Relaxed structures from a DFT study of interstitial Co in Si (Fd-3m)

They can include metastable forms and reference structures, such as a clean host or a free molecule. Learned potentials proposed many of the starting structures, and made any amorphous part.

A periodic cell (CoSi128, charge +1, net moment 2 μB), relaxed in r2SCAN with forces of up to 0.13 eV/Å left:
129
Lattice="10.8887 -10.8887 0 10.8887 0 10.8887 0 -10.8887 10.8887" pbc="T T T"
Si 10.208 -8.849 2.043
Si 7.486 -6.126 2.04
Si 4.758 -3.402 2.042
Si 2.042 -0.686 2.042
Si 11.568 -12.928 3.406
Si 8.846 -10.209 3.402
Si 6.126 -7.485 3.402
Si 3.405 -4.765 3.406
Si 4.738 -0.706 4.735
Si 10.207 -11.569 4.766
Si 7.486 -8.847 4.763
Si 12.93 -8.845 4.765
Si 4.765 -6.126 4.766
Si 10.206 -6.128 4.769
Si 2.042 -3.403 4.76
Si 7.489 -3.403 4.764
Si 11.575 -15.647 6.129
Si 8.846 -12.933 6.124
Si 14.286 -12.936 6.129
Si 6.127 -10.206 6.128
Si 11.571 -10.208 6.124
Si 3.401 -7.486 6.125
Si 8.844 -7.489 6.128
Si 6.126 -4.761 6.124
Si 10.209 -14.291 7.485
Si 7.487 -11.572 7.486
Si 12.93 -11.57 7.486
Si 4.762 -8.847 7.486
Si 10.211 -8.848 7.486
Si 15.64 -8.847 7.486
Si 2.041 -6.125 7.486
Si 7.485 -6.123 7.486
Si 12.93 -6.127 7.486
Si 4.763 -3.404 7.485
Si 10.206 -3.402 7.486
Si 7.487 -0.693 7.487
Si 6.127 -12.932 8.847
Si 3.402 -10.208 8.847
Si 8.845 -10.206 8.845
Si 6.128 -7.489 8.845
Si 11.57 -7.487 8.847
Si 8.845 -4.762 8.847
Si 11.565 -18.363 8.857
Si 8.858 -15.656 8.854
Si 14.292 -15.655 8.85
Si 11.568 -12.928 8.85
Si 17.001 -12.928 8.855
Si 14.296 -10.22 8.857
Si 10.217 -17.002 10.22
Si 7.487 -14.293 10.207
Si 12.93 -14.292 10.206
Si 4.767 -11.568 10.207
Si 10.205 -11.566 10.206
Si 15.644 -11.58 10.22
Si 2.041 -8.847 10.206
Si 7.486 -8.848 10.211
Si 12.932 -8.848 10.206
Si 18.374 -8.847 10.222
Si 4.768 -6.128 10.206
Si 10.206 -6.126 10.207
Si 15.626 -6.098 10.233
Si 7.486 -3.4 10.207
Si 12.931 -3.403 10.214
Si 10.236 -0.708 10.234
Si 11.576 -21.091 11.575
Si 8.858 -18.366 11.568
Si 14.292 -18.372 11.566
Si 17.012 -15.653 11.566
Si 6.129 -15.645 11.576
Si 11.577 -15.645 11.578
Si 3.405 -12.927 11.566
Si 8.849 -12.93 11.567
Si 14.283 -12.939 11.578
Si 19.732 -12.938 11.577
Si 6.126 -10.208 11.572
Si 11.569 -10.209 11.567
Si 17.002 -10.217 11.569
Si 8.846 -7.486 11.571
Si 14.284 -7.49 11.575
Si 11.567 -4.767 11.566
Si 12.93 -17.018 12.931
Si 10.204 -14.292 12.931
Si 15.658 -14.291 12.931
Si 7.488 -11.57 12.931
Si 12.931 -11.565 12.93
Si 18.375 -11.569 12.93
Si 4.764 -8.846 12.929
Si 10.207 -8.848 12.93
Si 15.652 -8.845 12.932
Si 7.485 -6.125 12.93
Si 12.931 -6.12 12.931
Si 10.215 -3.403 12.931
Si 14.284 -21.09 14.284
Si 11.566 -18.372 14.293
Si 17.003 -18.365 14.294
Si 8.849 -15.656 14.292
Si 14.283 -15.643 14.283
Si 19.729 -15.644 14.284
Si 6.131 -12.937 14.285
Si 11.579 -12.94 14.282
Si 17.011 -12.927 14.293
Si 8.856 -10.217 14.295
Si 14.294 -10.21 14.293
Si 11.577 -7.493 14.284
Si 15.643 -17.002 15.641
Si 10.219 -11.581 15.641
Si 7.485 -8.847 15.64
Si 10.235 -6.099 15.623
Si 12.93 -14.292 15.659
Si 18.372 -14.292 15.653
Si 15.655 -11.567 15.657
Si 12.931 -8.848 15.654
Si 16.981 -21.129 16.983
Si 14.295 -18.364 17.003
Si 19.769 -18.342 16.98
Si 11.567 -15.654 17.013
Si 17.004 -15.656 17.005
Si 8.857 -12.926 17.004
Si 14.292 -12.928 17.013
Si 11.565 -10.218 17.003
Co 18.385 -19.73 18.347
Si 18.374 -17.003 18.376
Si 15.654 -14.291 18.375
Si 12.93 -11.567 18.374
Si 10.22 -8.848 18.376
Si 14.284 -15.646 19.729
Si 11.577 -12.938 19.729
Si 19.766 -21.127 19.769
Si 16.983 -18.346 19.767

A periodic cell (CoSi128, charge -1), relaxed in r2SCAN with forces of up to 0.12 eV/Å left:
129
Lattice="10.8887 -10.8887 0 10.8887 0 10.8887 0 -10.8887 10.8887" pbc="T T T"
Si 10.209 -8.849 2.043
Si 7.486 -6.126 2.041
Si 4.768 -3.407 2.037
Si 2.047 -0.687 2.036
Si 11.573 -12.929 3.404
Si 8.848 -10.207 3.409
Si 6.128 -7.493 3.399
Si 3.405 -4.768 3.398
Si 10.218 -11.568 4.764
Si 12.929 -8.856 4.763
Si 7.494 -8.839 4.774
Si 4.767 -6.13 4.76
Si 10.199 -6.132 4.774
Si 2.047 -3.406 4.762
Si 7.491 -3.407 4.76
Si 4.768 -0.687 4.761
Si 11.572 -15.651 6.127
Si 8.858 -12.942 6.113
Si 14.29 -12.928 6.126
Si 6.132 -10.212 6.122
Si 11.568 -10.206 6.13
Si 3.407 -7.496 6.121
Si 6.129 -4.769 6.122
Si 8.864 -7.503 6.158
Si 10.216 -14.291 7.489
Si 7.494 -11.586 7.471
Si 12.93 -11.57 7.487
Si 10.226 -8.865 7.511
Si 15.652 -8.855 7.489
Si 4.773 -8.849 7.487
Si 2.047 -6.131 7.481
Si 7.489 -6.128 7.488
Si 12.946 -6.133 7.471
Si 4.766 -3.406 7.48
Si 10.21 -3.412 7.487
Si 7.492 -0.688 7.481
Si 11.571 -18.375 8.846
Si 14.289 -15.651 8.844
Si 8.848 -15.648 8.849
Si 6.13 -12.933 8.844
Si 17.012 -12.929 8.844
Si 3.408 -10.21 8.846
Si 8.791 -10.221 8.836
Si 14.283 -10.204 8.85
Si 11.583 -7.433 8.834
Si 11.564 -12.922 8.851
Si 6.123 -7.48 8.852
Si 8.842 -4.764 8.852
Co 10.543 -9.179 9.862
Si 10.21 -17.012 10.209
Si 7.494 -14.281 10.215
Si 12.928 -14.29 10.2
Si 4.771 -11.57 10.208
Si 15.65 -11.568 10.199
Si 10.222 -11.54 10.193
Si 7.47 -8.86 10.201
Si 12.903 -8.861 10.192
Si 2.044 -8.849 10.207
Si 18.373 -8.85 10.209
Si 4.759 -6.122 10.206
Si 10.22 -6.113 10.2
Si 15.644 -6.133 10.215
Si 7.483 -3.399 10.206
Si 12.93 -3.412 10.207
Si 10.209 -0.684 10.207
Si 8.88 -7.521 11.536
Si 11.571 -21.099 11.568
Si 8.848 -18.376 11.569
Si 14.29 -18.373 11.571
Si 6.129 -15.656 11.561
Si 17.023 -15.662 11.567
Si 11.569 -15.647 11.57
Si 3.407 -12.936 11.561
Si 8.861 -12.897 11.553
Si 14.303 -12.941 11.56
Si 19.734 -12.93 11.572
Si 6.12 -10.205 11.578
Si 11.577 -10.216 11.625
Si 17.007 -10.209 11.569
Si 14.259 -7.501 11.553
Si 11.566 -4.762 11.576
Si 12.927 -17.013 12.932
Si 10.2 -14.28 12.921
Si 15.66 -14.3 12.928
Si 7.488 -11.566 12.929
Si 12.945 -11.583 12.922
Si 18.374 -11.566 12.932
Si 4.758 -8.85 12.935
Si 10.216 -8.856 12.95
Si 15.642 -8.839 12.922
Si 7.51 -6.149 12.906
Si 12.928 -6.128 12.929
Si 10.211 -3.399 12.934
Si 14.29 -21.102 14.293
Si 11.567 -18.375 14.297
Si 17.025 -18.378 14.281
Si 8.854 -15.655 14.286
Si 14.294 -15.655 14.292
Si 19.739 -15.664 14.281
Si 6.13 -12.933 14.286
Si 11.573 -12.934 14.285
Si 17.016 -12.934 14.291
Si 8.839 -10.204 14.298
Si 14.296 -10.213 14.285
Si 11.565 -7.479 14.297
Si 15.662 -17.02 15.645
Si 18.379 -14.302 15.645
Si 10.21 -11.57 15.645
Si 12.931 -8.85 15.644
Si 12.931 -14.293 15.652
Si 15.655 -11.57 15.652
Si 7.482 -8.849 15.66
Si 10.21 -6.122 15.66
Si 17.012 -21.101 17.017
Si 14.302 -18.386 17.003
Si 19.734 -18.374 17.018
Si 11.573 -15.659 17.01
Si 17.013 -15.654 17.011
Si 8.857 -12.936 17.009
Si 14.292 -12.931 17.013
Si 11.571 -10.21 17.008
Si 18.373 -17.012 18.379
Si 15.653 -14.293 18.375
Si 12.931 -11.569 18.375
Si 10.21 -8.85 18.373
Si 19.736 -21.099 19.735
Si 17.01 -18.376 19.738
Si 14.294 -15.658 19.732
Si 11.571 -12.935 19.734

A periodic cell (CoSi128, net moment 1 μB), relaxed in r2SCAN:
129
Lattice="10.8887 -10.8887 0 10.8887 0 10.8887 0 -10.8887 10.8887" pbc="T T T"
Si 10.21 -8.848 2.047
Si 7.485 -6.126 2.043
Si 4.762 -3.406 2.046
Si 2.04 -0.687 2.044
Si 11.569 -12.931 3.412
Si 8.846 -10.207 3.406
Si 6.125 -7.487 3.406
Si 3.403 -4.763 3.412
Si 4.751 -0.693 4.748
Si 10.204 -11.57 4.769
Si 7.486 -8.847 4.769
Si 12.931 -8.846 4.768
Si 4.768 -6.123 4.769
Si 10.209 -6.126 4.77
Si 2.043 -3.401 4.772
Si 7.49 -3.402 4.766
Si 11.572 -15.652 6.13
Si 8.845 -12.935 6.129
Si 14.291 -12.928 6.131
Si 6.124 -10.208 6.13
Si 11.569 -10.209 6.126
Si 3.402 -7.484 6.126
Si 8.847 -7.486 6.131
Si 6.127 -4.758 6.129
Si 10.21 -14.292 7.49
Si 7.485 -11.572 7.488
Si 12.932 -11.565 7.49
Si 4.761 -8.847 7.488
Si 10.21 -8.847 7.489
Si 15.667 -8.85 7.488
Si 2.039 -6.129 7.49
Si 7.486 -6.122 7.489
Si 12.935 -6.13 7.487
Si 4.763 -3.401 7.491
Si 10.206 -3.399 7.485
Si 7.487 -0.677 7.489
Si 11.556 -18.375 8.849
Si 6.126 -12.937 8.848
Si 3.401 -10.208 8.85
Si 8.846 -10.208 8.848
Si 14.304 -10.21 8.85
Si 6.125 -7.486 8.847
Si 8.845 -4.757 8.849
Si 8.856 -15.665 8.851
Si 14.289 -15.653 8.852
Si 11.572 -12.929 8.852
Si 17.004 -12.916 8.851
Si 11.571 -7.486 8.851
Si 10.211 -17.016 10.22
Si 7.491 -14.297 10.207
Si 12.93 -14.292 10.214
Si 4.768 -11.569 10.208
Si 10.208 -11.568 10.209
Si 15.65 -11.566 10.222
Si 12.933 -8.852 10.206
Si 2.039 -8.842 10.206
Si 7.486 -8.847 10.209
Si 18.375 -8.847 10.212
Si 4.765 -6.125 10.209
Si 10.204 -6.124 10.208
Si 15.64 -6.113 10.221
Si 7.479 -3.396 10.206
Si 12.931 -3.403 10.216
Si 10.223 -0.694 10.223
Si 11.576 -21.092 11.574
Si 8.85 -18.377 11.573
Si 14.293 -18.375 11.569
Si 11.57 -15.653 11.576
Si 17.014 -15.653 11.57
Si 6.127 -15.649 11.573
Si 3.408 -12.929 11.57
Si 8.847 -12.929 11.57
Si 14.289 -12.93 11.576
Si 19.733 -12.934 11.572
Si 6.126 -10.207 11.573
Si 11.568 -10.206 11.57
Si 17.011 -10.205 11.574
Si 8.846 -7.487 11.573
Si 14.286 -7.49 11.573
Si 11.564 -4.765 11.57
Si 12.931 -17.016 12.932
Si 10.207 -14.29 12.933
Si 15.653 -14.292 12.932
Si 7.487 -11.567 12.936
Si 12.929 -11.567 12.933
Si 18.376 -11.568 12.932
Si 4.765 -8.845 12.934
Si 10.206 -8.849 12.935
Si 15.65 -8.845 12.935
Si 7.485 -6.127 12.936
Si 12.934 -6.117 12.932
Si 10.21 -3.399 12.934
Si 14.285 -21.092 14.287
Si 11.57 -18.374 14.295
Si 17.015 -18.378 14.301
Si 8.85 -15.655 14.293
Si 14.289 -15.651 14.291
Si 19.732 -15.647 14.289
Si 6.128 -12.935 14.29
Si 11.57 -12.931 14.292
Si 17.011 -12.928 14.292
Si 8.845 -10.204 14.302
Si 14.29 -10.208 14.295
Si 11.577 -7.489 14.286
Si 15.648 -17.016 15.648
Si 10.211 -11.567 15.649
Si 10.225 -6.109 15.634
Si 12.93 -14.291 15.656
Si 18.371 -14.292 15.654
Si 15.652 -11.569 15.657
Si 7.486 -8.846 15.666
Si 12.929 -8.848 15.657
Si 16.989 -21.119 16.992
Si 14.302 -18.378 17.015
Si 19.762 -18.348 16.986
Si 11.57 -15.653 17.017
Si 17.011 -15.665 17.009
Si 8.85 -12.919 17.009
Si 14.29 -12.929 17.017
Si 11.556 -10.203 17.015
Co 18.391 -19.729 18.324
Si 18.375 -17.018 18.377
Si 15.656 -14.296 18.372
Si 12.925 -11.564 18.374
Si 10.19 -8.844 18.376
Si 14.288 -15.648 19.735
Si 11.574 -12.934 19.735
Si 19.749 -21.112 19.766
Si 17 -18.362 19.762

A periodic cell (CoSi54, charge +1, net moment 2 μB), relaxed in r2SCAN:
55
Lattice="8.1665 -8.1665 0 8.1665 0 8.1665 0 -8.1665 8.1665" pbc="T T T"
Si 7.476 -6.107 2.054
Si 4.769 -3.397 2.09
Si 1.99 -0.622 2.085
Si 8.836 -10.201 3.435
Si 6.104 -7.46 3.412
Si 3.394 -4.75 3.44
Si 7.481 -8.8 4.759
Si 4.763 -6.104 4.784
Si 10.169 -6.108 4.758
Si 2.038 -3.384 4.789
Si 7.474 -3.393 4.785
Si 4.755 -0.668 4.788
Si 8.847 -12.915 6.145
Si 6.177 -10.214 6.104
Si 3.39 -7.452 6.144
Si 11.565 -10.194 6.151
Si 8.844 -7.472 6.152
Si 6.119 -4.749 6.153
Co 4.075 -10.857 6.808
Si 7.496 -11.561 7.51
Si 10.204 -8.836 7.498
Si 2.035 -6.099 7.506
Si 7.483 -6.111 7.499
Si 12.935 -6.129 7.512
Si 4.76 -3.389 7.501
Si 10.147 -3.372 7.546
Si 7.473 -0.669 7.509
Si 4.736 -8.767 7.552
Si 8.829 -15.625 8.851
Si 6.118 -12.913 8.869
Si 11.572 -12.916 8.864
Si 8.849 -10.191 8.867
Si 14.285 -10.202 8.867
Si 6.159 -7.475 8.894
Si 11.56 -7.481 8.866
Si 8.846 -4.788 8.895
Si 3.382 -10.171 8.976
Si 10.2 -11.562 10.209
Si 7.497 -8.852 10.243
Si 12.93 -8.831 10.211
Si 4.754 -6.12 10.22
Si 10.222 -6.128 10.244
Si 7.492 -3.385 10.218
Si 11.572 -15.633 11.6
Si 14.335 -12.963 11.567
Si 8.828 -12.9 11.577
Si 6.121 -10.192 11.606
Si 11.557 -10.191 11.555
Si 8.852 -7.483 11.602
Si 12.94 -11.585 12.837
Si 10.215 -8.844 12.954
Si 7.496 -6.129 12.967
Si 14.287 -15.65 14.314
Si 11.585 -12.978 14.274
Si 8.826 -10.19 14.311

A periodic cell (CoSi54, charge -1), relaxed in r2SCAN:
55
Lattice="8.1665 -8.1665 0 8.1665 0 8.1665 0 -8.1665 8.1665" pbc="T T T"
Si 7.48 -6.125 2.044
Si 4.767 -3.403 2.04
Si 2.04 -0.69 2.044
Si 8.847 -10.215 3.404
Si 6.121 -7.484 3.402
Si 3.4 -4.767 3.41
Si 10.253 -6.081 4.73
Si 7.503 -8.83 4.757
Si 4.75 -6.14 4.769
Si 2.026 -3.418 4.77
Si 7.478 -3.409 4.755
Si 4.758 -0.69 4.758
Si 8.824 -12.956 6.132
Si 6.146 -10.185 6.127
Si 11.569 -10.216 6.119
Si 3.379 -7.511 6.13
Si 8.879 -7.454 6.101
Si 6.119 -4.763 6.118
Si 7.509 -11.545 7.484
Si 4.786 -8.823 7.486
Si 10.225 -8.824 7.461
Si 2.022 -6.148 7.492
Si 7.509 -6.108 7.462
Si 12.932 -6.119 7.493
Si 4.749 -3.419 7.465
Si 10.214 -3.403 7.493
Si 7.454 -0.714 7.51
Si 6.14 -12.917 8.845
Si 11.551 -12.948 8.806
Si 3.416 -10.197 8.846
Si 8.886 -10.183 8.844
Si 6.147 -7.444 8.845
Si 8.828 -15.673 8.857
Si 14.248 -10.251 8.88
Si 11.577 -7.478 8.853
Si 8.856 -4.758 8.856
Si 10.176 -11.587 10.178
Si 7.496 -8.834 10.19
Si 12.92 -8.84 10.212
Si 4.747 -6.156 10.187
Si 10.201 -6.134 10.214
Si 7.49 -3.417 10.214
Co 12.229 -12.265 10.914
Si 11.576 -15.666 11.566
Si 8.838 -12.922 11.563
Si 14.316 -12.918 11.599
Si 6.134 -10.199 11.563
Si 11.582 -10.185 11.59
Si 8.841 -7.497 11.591
Si 10.189 -8.891 12.933
Si 7.449 -6.149 12.934
Si 12.953 -11.551 12.98
Si 14.276 -15.675 14.316
Si 11.585 -12.916 14.313
Si 8.825 -10.225 14.315

A periodic cell (CoSi128, net moment 1 μB), relaxed in r2SCAN with forces of up to 0.17 eV/Å left:
129
Lattice="10.8887 -10.8887 0 10.8887 0 10.8887 0 -10.8887 10.8887" pbc="T T T"
Si 10.21 -8.849 2.041
Si 7.485 -6.127 2.041
Si 4.763 -3.401 2.041
Si 2.041 -0.681 2.051
Si 11.569 -12.932 3.414
Si 8.847 -10.209 3.403
Si 6.125 -7.488 3.404
Si 3.403 -4.764 3.403
Si 10.205 -11.569 4.768
Si 7.491 -8.843 4.764
Si 12.927 -8.845 4.77
Si 4.769 -6.121 4.763
Si 10.203 -6.129 4.765
Si 2.043 -3.408 4.768
Si 7.483 -3.409 4.766
Si 4.766 -0.684 4.77
Si 11.572 -15.657 6.133
Si 8.845 -12.929 6.132
Si 14.292 -12.934 6.129
Si 6.133 -10.218 6.113
Si 11.566 -10.209 6.129
Si 3.395 -7.478 6.115
Si 8.84 -7.479 6.138
Si 6.13 -4.772 6.137
Si 10.243 -3.369 7.446
Si 10.207 -14.293 7.488
Si 7.487 -11.565 7.493
Si 12.93 -11.571 7.486
Si 4.744 -8.869 7.453
Si 10.205 -8.846 7.482
Si 15.653 -8.847 7.487
Si 2.046 -6.125 7.495
Si 7.49 -6.12 7.501
Si 12.923 -6.128 7.496
Si 4.765 -3.408 7.483
Si 7.484 -0.689 7.495
Si 11.569 -12.932 8.847
Si 3.403 -10.21 8.846
Si 14.291 -10.208 8.846
Si 6.086 -7.524 8.817
Si 8.902 -4.711 8.793
Si 11.574 -18.376 8.856
Si 8.847 -15.653 8.852
Si 14.306 -15.657 8.852
Si 17.014 -12.951 8.852
Si 6.125 -12.925 8.855
Si 8.845 -10.194 8.851
Si 11.548 -7.484 8.853
Co 7.535 -6.089 9.999
Si 10.209 -17.014 10.211
Si 7.485 -14.29 10.211
Si 12.935 -14.294 10.208
Si 4.764 -11.562 10.213
Si 10.207 -11.565 10.208
Si 15.654 -11.574 10.207
Si 18.374 -8.851 10.21
Si 2.049 -8.848 10.213
Si 7.475 -8.839 10.208
Si 12.926 -8.845 10.206
Si 4.775 -6.139 10.209
Si 10.188 -6.11 10.205
Si 15.65 -6.126 10.211
Si 7.499 -3.421 10.205
Si 12.924 -3.405 10.213
Si 10.207 -0.689 10.213
Si 11.571 -21.101 11.574
Si 8.847 -18.377 11.57
Si 14.301 -18.379 11.584
Si 6.123 -15.653 11.571
Si 11.571 -15.653 11.57
Si 17.027 -15.67 11.595
Si 3.4 -12.928 11.574
Si 8.846 -12.927 11.57
Si 14.292 -12.931 11.569
Si 19.738 -12.949 11.578
Si 6.118 -10.196 11.585
Si 11.569 -10.207 11.568
Si 17.013 -10.214 11.571
Si 8.83 -7.475 11.596
Si 14.288 -7.488 11.571
Si 11.555 -4.765 11.577
Si 12.929 -17.014 12.931
Si 10.207 -14.292 12.928
Si 15.655 -14.294 12.921
Si 7.485 -11.568 12.931
Si 12.931 -11.569 12.926
Si 18.377 -11.574 12.928
Si 4.763 -8.845 12.95
Si 10.209 -8.844 12.922
Si 15.653 -8.849 12.928
Si 12.93 -6.123 12.928
Si 10.209 -3.407 12.945
Si 7.483 -6.129 12.97
Si 14.29 -21.098 14.304
Si 11.568 -18.375 14.294
Si 17.007 -18.38 14.319
Si 8.846 -15.654 14.291
Si 14.297 -15.656 14.287
Si 19.739 -15.652 14.311
Si 6.125 -12.932 14.294
Si 11.57 -12.93 14.287
Si 17.016 -12.936 14.287
Si 8.846 -10.202 14.287
Si 14.291 -10.209 14.289
Si 11.567 -7.483 14.288
Si 12.936 -14.289 15.644
Si 10.211 -11.563 15.643
Si 15.652 -11.575 15.645
Si 12.927 -8.849 15.647
Si 15.648 -17.009 15.664
Si 18.372 -14.289 15.659
Si 7.49 -8.851 15.663
Si 10.211 -6.13 15.661
Si 17.015 -21.102 17.022
Si 14.286 -18.373 17.022
Si 19.739 -18.379 17.026
Si 11.582 -15.661 17.001
Si 17.011 -15.649 17.025
Si 8.84 -12.918 17
Si 14.293 -12.932 17.015
Si 11.569 -10.208 17.015
Si 18.374 -17.014 18.38
Si 15.65 -14.288 18.384
Si 12.933 -11.568 18.371
Si 10.212 -8.852 18.385
Si 19.735 -21.104 19.743
Si 17.013 -18.376 19.74
Si 14.287 -15.654 19.742
Si 11.577 -12.924 19.738

A periodic cell (CoSi54, charge +1, net moment 2 μB), relaxed in HSE06:
55
Lattice="8.1665 -8.1665 0 8.1665 0 8.1665 0 -8.1665 8.1665" pbc="T T T"
Si 7.482 -6.123 2.043
Si 4.764 -3.405 2.046
Si 2.011 -0.714 2.004
Si 8.847 -10.209 3.423
Si 6.124 -7.484 3.408
Si 3.402 -4.766 3.408
Si 7.48 -8.846 4.761
Si 4.763 -6.125 4.759
Si 10.191 -6.127 4.763
Si 2.046 -3.405 4.761
Si 7.482 -3.406 4.758
Si 4.761 -0.695 4.761
Si 8.849 -12.923 6.135
Si 6.133 -10.21 6.138
Si 11.56 -10.209 6.139
Si 3.402 -7.484 6.123
Si 8.842 -7.497 6.137
Si 6.123 -4.767 6.122
Si 7.492 -11.567 7.486
Si 10.201 -8.852 7.486
Si 4.764 -8.842 7.476
Si 2.046 -6.123 7.479
Si 7.48 -6.126 7.479
Si 12.93 -6.126 7.507
Si 4.763 -3.41 7.477
Si 10.181 -3.377 7.509
Si 7.512 -0.707 7.509
Si 8.846 -15.635 8.849
Si 3.422 -10.211 8.846
Si 14.27 -10.206 8.846
Si 8.849 -4.784 8.848
Si 6.134 -12.918 8.853
Si 11.562 -12.923 8.852
Si 8.845 -10.209 8.854
Si 6.132 -7.495 8.85
Si 11.558 -7.501 8.853
Si 10.204 -11.569 10.201
Si 7.488 -8.849 10.202
Si 12.929 -8.845 10.213
Si 4.764 -6.126 10.187
Si 10.212 -6.128 10.21
Si 7.518 -3.368 10.168
Si 11.528 -15.691 11.534
Si 14.333 -12.89 11.53
Si 8.849 -12.924 11.566
Si 6.132 -10.204 11.566
Si 11.561 -10.215 11.564
Si 8.844 -7.495 11.566
Co 12.943 -14.283 12.89
Si 12.932 -11.556 12.929
Si 10.213 -8.846 12.924
Si 7.502 -6.124 12.928
Si 14.322 -15.685 14.333
Si 11.536 -12.901 14.334
Si 8.846 -10.208 14.277

A periodic cell (CoSi54, net moment 1 μB), relaxed in HSE06:
55
Lattice="8.1665 -8.1665 0 8.1665 0 8.1665 0 -8.1665 8.1665" pbc="T T T"
Si 7.488 -6.126 2.044
Si 4.764 -3.401 2.042
Si 2.027 -0.695 2.022
Si 8.848 -10.209 3.412
Si 6.126 -7.49 3.407
Si 3.4 -4.763 3.407
Si 7.485 -8.849 4.764
Si 4.763 -6.126 4.758
Si 10.219 -6.125 4.761
Si 2.041 -3.404 4.765
Si 7.489 -3.405 4.754
Si 4.766 -0.681 4.76
Si 8.841 -12.933 6.129
Si 6.128 -10.217 6.134
Si 11.564 -10.202 6.134
Si 3.4 -7.489 6.123
Si 8.849 -7.485 6.13
Si 6.125 -4.763 6.122
Si 7.488 -11.574 7.487
Si 4.765 -8.845 7.48
Si 10.205 -8.843 7.486
Si 2.044 -6.125 7.478
Si 7.482 -6.126 7.479
Si 12.93 -6.125 7.497
Si 4.762 -3.406 7.48
Si 10.198 -3.395 7.492
Si 7.496 -0.691 7.492
Si 8.847 -15.643 8.849
Si 3.409 -10.209 8.847
Si 8.846 -10.208 8.848
Si 14.283 -10.209 8.846
Si 8.847 -4.775 8.848
Si 6.129 -12.93 8.857
Si 11.565 -12.932 8.851
Si 6.127 -7.486 8.851
Si 11.563 -7.49 8.858
Si 10.203 -11.57 10.198
Si 12.929 -8.851 10.209
Si 7.489 -8.846 10.199
Si 4.764 -6.123 10.204
Si 10.205 -6.127 10.212
Si 7.503 -3.386 10.186
Si 11.548 -15.67 11.549
Si 14.314 -12.91 11.544
Si 8.858 -12.933 11.571
Si 6.132 -10.201 11.568
Si 11.56 -10.218 11.568
Si 8.834 -7.485 11.572
Co 12.946 -14.283 12.874
Si 12.927 -11.571 12.925
Si 10.204 -8.846 12.921
Si 7.473 -6.124 12.926
Si 14.299 -15.665 14.332
Si 11.559 -12.921 14.33
Si 8.846 -10.21 14.286

A periodic cell (CoSi54, charge -1), relaxed in HSE06:
55
Lattice="8.1665 -8.1665 0 8.1665 0 8.1665 0 -8.1665 8.1665" pbc="T T T"
Si 4.79 -3.409 2.03
Si 2.056 -0.682 2.036
Si 7.502 -6.123 2.057
Si 8.858 -10.206 3.41
Si 6.112 -7.507 3.385
Si 3.418 -4.758 3.405
Si 7.5 -8.831 4.76
Si 4.78 -6.127 4.753
Si 10.209 -6.127 4.761
Si 2.064 -3.397 4.76
Si 7.509 -3.405 4.752
Si 4.775 -0.691 4.762
Si 8.873 -12.941 6.119
Si 6.143 -10.214 6.114
Si 11.581 -10.209 6.133
Si 3.421 -7.482 6.132
Si 6.143 -4.765 6.122
Si 8.876 -7.503 6.153
Si 7.509 -11.574 7.469
Si 4.785 -8.85 7.477
Si 10.242 -8.865 7.499
Si 2.067 -6.125 7.488
Si 7.503 -6.128 7.48
Si 12.951 -6.136 7.47
Si 4.782 -3.406 7.482
Si 10.227 -3.409 7.479
Si 7.501 -0.692 7.492
Si 6.152 -12.943 8.837
Si 3.421 -10.211 8.848
Si 8.823 -10.216 8.842
Si 6.137 -7.486 8.85
Si 11.595 -7.451 8.847
Si 8.858 -15.648 8.853
Si 11.588 -12.93 8.854
Si 14.303 -10.214 8.857
Si 8.861 -4.765 8.85
Co 10.59 -9.21 9.823
Si 10.246 -11.543 10.172
Si 7.485 -8.859 10.188
Si 12.925 -8.867 10.178
Si 4.776 -6.13 10.199
Si 10.237 -6.109 10.192
Si 7.505 -3.403 10.2
Si 8.897 -7.524 11.541
Si 11.581 -15.654 11.577
Si 8.889 -12.904 11.551
Si 14.321 -12.948 11.562
Si 6.138 -10.208 11.573
Si 11.585 -10.207 11.612
Si 12.952 -11.581 12.909
Si 7.527 -6.151 12.909
Si 10.239 -8.858 12.951
Si 14.318 -15.665 14.287
Si 11.588 -12.938 14.284
Si 8.858 -10.21 14.301

A periodic cell (CoSi54, net moment 3 μB), relaxed in HSE06:
55
Lattice="8.1665 -8.1665 0 8.1665 0 8.1665 0 -8.1665 8.1665" pbc="T T T"
Si 7.484 -6.125 2.036
Si 4.765 -3.403 2.037
Si 2.013 -0.71 2.005
Si 8.847 -10.208 3.426
Si 6.122 -7.486 3.402
Si 3.403 -4.766 3.402
Si 7.482 -8.845 4.762
Si 4.764 -6.125 4.754
Si 10.197 -6.12 4.763
Si 2.045 -3.406 4.762
Si 7.485 -3.403 4.757
Si 4.77 -0.691 4.764
Si 8.844 -12.927 6.135
Si 6.127 -10.211 6.135
Si 11.564 -10.207 6.136
Si 3.403 -7.485 6.125
Si 8.848 -7.492 6.135
Si 6.124 -4.766 6.125
Si 7.486 -11.569 7.488
Si 4.765 -8.845 7.478
Si 10.206 -8.849 7.488
Si 2.043 -6.124 7.478
Si 7.485 -6.127 7.478
Si 12.929 -6.127 7.48
Si 4.762 -3.405 7.478
Si 10.17 -3.36 7.503
Si 7.527 -0.721 7.503
Si 8.845 -15.641 8.847
Si 6.125 -12.931 8.849
Si 3.414 -10.209 8.848
Si 14.278 -10.207 8.847
Si 11.566 -7.489 8.85
Si 8.85 -4.778 8.846
Si 11.564 -12.927 8.852
Si 8.846 -10.21 8.854
Si 6.129 -7.49 8.853
Si 10.205 -11.568 10.205
Si 7.489 -8.85 10.204
Si 12.928 -8.848 10.203
Si 4.763 -6.126 10.191
Si 10.209 -6.127 10.202
Si 7.516 -3.372 10.171
Si 11.529 -15.692 11.545
Si 14.332 -12.891 11.541
Si 8.846 -12.927 11.57
Si 6.13 -10.208 11.57
Si 11.562 -10.21 11.571
Si 8.846 -7.492 11.569
Co 12.94 -14.285 12.89
Si 12.921 -11.559 12.931
Si 10.209 -8.846 12.924
Si 7.498 -6.134 12.93
Si 14.32 -15.684 14.341
Si 11.536 -12.905 14.341
Si 8.848 -10.208 14.288
